Computed properties of K2TeO3 (P321)

This crystal was derived from Cs2TeO3 (P321) by replacing Cs by K.

Method
Our DFT code relaxed the cell in r2SCAN, with our DFT code's soft PAW datasets, plane waves to 500 eV, Gaussian smearing of 0.02 eV. That geometry also served for the hybrid HSE06 (VASP). A copy was also relaxed with PBEsol (our DFT code) and the machine-learned potential MACE-MPA-0.

Computing times, on virtual CPUs of a shared AMD EPYC server
Method | k-points | One run
r2SCAN (our DFT code) | 5×5×4 | 58 s on 1 CPU
PBEsol (our DFT code) | 5×5×4 | 34 s on 1 CPU
r2SCAN+D3(BJ) (our DFT code) | 5×5×4 | 36 s on 1 CPU
TASK (VASP) | 5×5×4 | not given
HSE06 (VASP) | 3×3×2 | not given
DD-r2SCANH (VASP) | 3×3×2 | not given
HSE06+BSE (VASP) | 5×5×3 | not given
MACE-MPA-0 | n/a | under 1 s on 1 CPU
One run is the wall time to compute the 12-atom cell from scratch, at fixed geometry with those k-points, plus any analysis of its bands, orbitals and charges, which differs between methods. One run of DD-r2SCANH (VASP) leaves out the run for its permittivity. The time of a method with +BSE in its name includes its semilocal bands and screening, but not the run whose gap it borrows.

Spin-orbit coupling is left out of the properties listed below, though the crystal holds Te.

Structure
The crystal is trigonal, P321 (No. 150), with a = 6.273 Å, c = 7.128 Å. Its sites are O 6g (0.3766, 0.1104, 0.235); Te 2d (2/3, 1/3, 0.356); K 1a (0, 0, 0), 1b (0, 0, 1/2), 2d (1/3, 2/3, 0.122). K has 6 O at 2.69 to 3.03 Å; Te has 3 O at 1.86 Å.

Properties
Property | r2SCAN | HSE06 | PBEsol | MACE-MPA-0
Band gap (eV) | 3.83 | 4.68 | 3.39 | n/a
Formation energy (eV/atom) | −1.627 | n/a | −1.522 | −1.656
Volume per atom (Å³) | 20.24 | n/a | 20.03 | 21.35
Mean static permittivity | 6.8 | n/a | 7.7 | n/a
Bulk modulus (GPa) | n/a | n/a | 25 | 23
Harmonic-mean electron mass (m_e) | 1.138 | n/a | 1.143 | n/a
Harmonic-mean hole mass (m_e) | 3.03 | n/a | 2.78 | n/a
Mean electronic permittivity | 2.71 | n/a | 2.89 | n/a

In r2SCAN the gap is indirect; the valence edge is mainly O p; the conduction edge is mainly Te p and O p. The hybrid DD-r2SCANH in the program VASP disagrees on the band gap, giving 6.47 eV. TASK in the program VASP disagrees on the harmonic-mean electron mass, giving 1.470 m_e. Excitons were added by the Bethe-Salpeter equation (HSE06+BSE, in VASP), on PBEsol bands moved rigidly to the gap of HSE06. In tests, such excitons' binding energies lay up to 35% above those of published calculations. The ions are held still. In a polar crystal their screening weakens the real binding, at times severalfold if it is well under 1 eV. The equation's k-mesh and limited bands can put its refractive index 5% off, or 10% near the absorption edge. HSE06's gap is often 1 to 3 eV too narrow in a wide-gap crystal, and about 1 eV in a thin film, which puts the excitons too low by as much, and an index up to 15% too high. In HSE06+BSE, the lowest direct exciton's binding energy is 1.77 eV, the lowest bright exciton's energy is 3.38 eV and the mean refractive index at 589 nm is 1.85. The binding energy counts from the smallest direct gap, and that exciton is dark or weak.

Stability
At 0 K, r2SCAN finds no imaginary vibration at the zone centre.